Computed properties of Hf2TiSnO8 (P-42m)

Hf2TiSnO8 was derived from HfZrO4 (Pban; itself made from ZrO2 by substitution) by replacing 50% of the Zr by Ti in an ordered pattern, then replacing Zr by Sn.

The geometry is from PBE (VASP, 520 eV cutoff) under symmetry constraints. Single-point runs followed with the hybrid HSE03 (VASP). Values from the machine-learned potential MACE-MPA-0 follow a separate relaxation.

Computing times, on virtual CPUs of a shared server
Method | k-points | One run
PBE (VASP) | 5×5×5 | 2.1 min on 1 CPU
revTPSS (VASP) | 5×5×5 | 3.8 min on 2 CPUs
HSE03 (VASP) | 3×3×3 | 6.5 min on 4 CPUs
MACE-MPA-0 | n/a | under 1 s on 1 CPU
One run is the wall time to compute the 12-atom cell from scratch, at fixed geometry with those k-points, plus any analysis of its bands, orbitals and charges, which differs between methods.

A machine-learned potential finds that this structure, once disturbed, distorts and gains at least 46 meV per atom.

The crystal is tetragonal (P-42m). Its primitive cell in fractional coordinates:
a, b, c = 5.14, 5.14, 4.991 Å; α, β, γ = 90°, 90°, 90°
O 0.7026 0.2974 0.2743
O 0.8026 0.8026 0.2451
O 0.7026 0.7026 0.7257
O 0.8026 0.1974 0.7549
O 0.2974 0.2974 0.7257
O 0.1974 0.8026 0.7549
O 0.2974 0.7026 0.2743
O 0.1974 0.1974 0.2451
Ti 0 0 0
Sn 0.5 0.5 0
Hf 0.5 0 0.5
Hf 0 0.5 0.5

At 0 K, PBE finds no imaginary vibration at the zone centre, though MACE-MPA-0 finds it unstable, with imaginary vibration at the zone centre (down to 45i cm⁻¹).

Property | Method and value
Band gap (eV) | PBE gives 3.17, HSE03 gives 4.52
Formation energy (eV/atom) | PBE gives −2.882
Volume per atom (Å³) | PBE gives 10.99, MACE-MPA-0 gives 11.02
Long-wavelength refractive index | PBE gives 2.35
Highest TO phonon at Γ (cm⁻¹) | PBE gives 709, MACE-MPA-0 gives 713

In PBE the valence edge is mainly O p; the conduction edge is mainly Ti d and O p.